Relaxed structures: CaSe

Shear strain was applied to CaSe between [001] and [110]. The strain is the decrease of the right angle between them, in hundredths of a radian. Only the atoms relaxed in the strained cells.

CaSe (Fm-3m), +1.12% shear strain between [001] and [110], relaxed in PBEsol (VASP):
{"group": "C2/m", "cell": {"a": 7.158, "b": 4.155, "c": 4.155, "beta": 124.84}, "sites": [["Ca", "2a", 0, 0, 0], ["Se", "2d", 0, 0.5, 0.5]]}

CaSe (Fm-3m), +1.12% shear strain between [001] and [110], relaxed in PBE+D3(BJ) (GPAW):
{"group": "C2/m", "cell": {"a": 7.161, "b": 4.156, "c": 4.157, "beta": 124.84}, "sites": [["Ca", "2a", 0, 0, 0], ["Se", "2d", 0, 0.5, 0.5]]}

CaSe (Fm-3m), +1.12% shear strain between [001] and [110], relaxed in r2SCAN (GPAW):
{"group": "C2/m", "cell": {"a": 7.237, "b": 4.2, "c": 4.2, "beta": 124.84}, "sites": [["Ca", "2a", 0, 0, 0], ["Se", "2d", 0, 0.5, 0.5]]}

CaSe (Fm-3m), +2.25% shear strain between [001] and [110], relaxed in PBEsol (VASP):
{"group": "C2/m", "cell": {"a": 7.12, "b": 4.155, "c": 4.155, "beta": 124.4}, "sites": [["Ca", "2a", 0, 0, 0], ["Se", "2d", 0, 0.5, 0.5]]}

CaSe (Fm-3m), +2.25% shear strain between [001] and [110], relaxed in PBE+D3(BJ) (GPAW):
{"group": "C2/m", "cell": {"a": 7.123, "b": 4.156, "c": 4.157, "beta": 124.4}, "sites": [["Ca", "2a", 0, 0, 0], ["Se", "2d", 0, 0.5, 0.5]]}

CaSe (Fm-3m), +2.25% shear strain between [001] and [110], relaxed in r2SCAN (GPAW):
{"group": "C2/m", "cell": {"a": 7.198, "b": 4.2, "c": 4.201, "beta": 124.4}, "sites": [["Ca", "2a", 0, 0, 0], ["Se", "2d", 0, 0.5, 0.5]]}

CaSe (Fm-3m), +3.38% shear strain between [001] and [110], relaxed in PBEsol (VASP):
{"group": "C2/m", "cell": {"a": 7.082, "b": 4.155, "c": 4.155, "beta": 123.97}, "sites": [["Ca", "2a", 0, 0, 0], ["Se", "2d", 0, 0.5, 0.5]]}

CaSe (Fm-3m), +3.38% shear strain between [001] and [110], relaxed in PBE+D3(BJ) (GPAW):
{"group": "C2/m", "cell": {"a": 7.085, "b": 4.156, "c": 4.157, "beta": 123.97}, "sites": [["Ca", "2a", 0, 0, 0], ["Se", "2d", 0, 0.5, 0.5]]}

CaSe (Fm-3m), +3.38% shear strain between [001] and [110], relaxed in r2SCAN (GPAW):
{"group": "C2/m", "cell": {"a": 7.159, "b": 4.2, "c": 4.201, "beta": 123.97}, "sites": [["Ca", "2a", 0, 0, 0], ["Se", "2d", 0, 0.5, 0.5]]}
